Relaxed structures: GaAs

In GaAs, every Ga atom was replaced by Al or In. Each began in the structure of GaAs, and the atoms and the lattice relaxed within its symmetry.

InAs (Pa-3), relaxed in LDA (CP2K):
{"group": "Pa-3", "cell": {"a": 7.374}, "sites": [["As", "8c", 0.1345, 0.1345, 0.1345], ["In", "8c", 0.1614, 0.6614, 0.8386]]}

AlAs (Pa-3), held on the lattice of GaAs, relaxed in r2SCAN (VASP):
{"group": "Pa-3", "cell": {"a": 6.962}, "sites": [["Al", "8c", 0.1577, 0.6577, 0.8423], ["As", "8c", 0.1426, 0.1426, 0.1426]]}

AlAs (Pa-3), held on the lattice of GaAs, relaxed in PBEsol (VASP):
{"group": "Pa-3", "cell": {"a": 6.929}, "sites": [["Al", "8c", 0.1571, 0.6571, 0.8429], ["As", "8c", 0.1408, 0.1408, 0.1408]]}

AlAs (Pa-3), held on the lattice of GaAs, relaxed in LDA (CP2K):
{"group": "Pa-3", "cell": {"a": 6.884}, "sites": [["Al", "8c", 0.158, 0.658, 0.842], ["As", "8c", 0.1406, 0.1406, 0.1406]]}
